Cd2Zn4S3Te2Se (Cm)

Cd2Zn4S3Te2Se was modelled from Cd2Zn4S3Te3 (Cm; itself made from ZnTe by substitution) by replacing 33.3% of the Te by Se in an ordered pattern.

We optimised the atoms and lattice with plane-wave r2SCAN in our DFT code, keeping the symmetry. We then ran the hybrid PBEsol0 (our DFT code) on the result. For comparison we relaxed it with PBE (our DFT code).

Computing times, on virtual CPUs of a shared Intel Xeon (Granite Rapids) server
Method | k-points | One run
r2SCAN (our DFT code) | 6×6×2 | 2.8 min on 2 CPUs
r2SCAN (VASP) | 6×6×2 | not given
PBE (our DFT code) | 6×6×2 | 1.9 min on 2 CPUs
r2SCAN+SOC (our DFT code) | 6×6×2 | 12 min on 4 CPUs
PBEsol0 (our DFT code) | 4×4×1 | 5.6 min on 2 CPUs
One run is the wall time to compute the 12-atom cell from scratch, at fixed geometry with those k-points, plus any analysis of its bands, orbitals and charges, which differs between methods.

Spin-orbit coupling is left out of the properties listed below, though the crystal holds Te. The formation energy's elemental references include the S8 molecule.

Band gap (eV): r2SCAN gives 0.78, PBEsol0 gives 1.80, PBE gives 0.28
Formation energy (eV/atom): r2SCAN gives −0.710, PBE gives −0.574
Volume per atom (Å³): r2SCAN gives 24.86, PBE gives 25.62
Harmonic-mean electron mass (m_e): r2SCAN gives 0.142
Harmonic-mean hole mass (m_e): r2SCAN gives 0.30

In r2SCAN the gap is direct; the valence edge is mainly Te p.

At 0 K, the machine-learned potential MACE-MPA-0 finds no imaginary vibration in a supercell of 48 atoms. Its r2SCAN energy of mixing from Cd2Zn4S3Te3 and Cd2Zn4S3Se3 in the Cm structure is +25 meV/atom.

The crystal is monoclinic (Cm). Its primitive cell in fractional coordinates:
a, b, c = 7.166, 7.166, 11.697 Å; α, β, γ = 114.51°, 114.51°, 33.44°
S 0.8349 0.8349 0.2953
S 0.157 0.157 0.9691
S 0.17 0.17 0.4391
Zn 0.0155 0.0155 0.7534
Zn 0.3275 0.3275 0.4054
Zn 0.9973 0.9973 0.27
Zn 0.6775 0.6775 0.0901
Cd 0.3205 0.3205 0.9261
Cd 0.6575 0.6575 0.556
Se 0.4946 0.4946 0.6191
Te 0.5095 0.5095 0.1441
Te 0.8382 0.8382 0.7823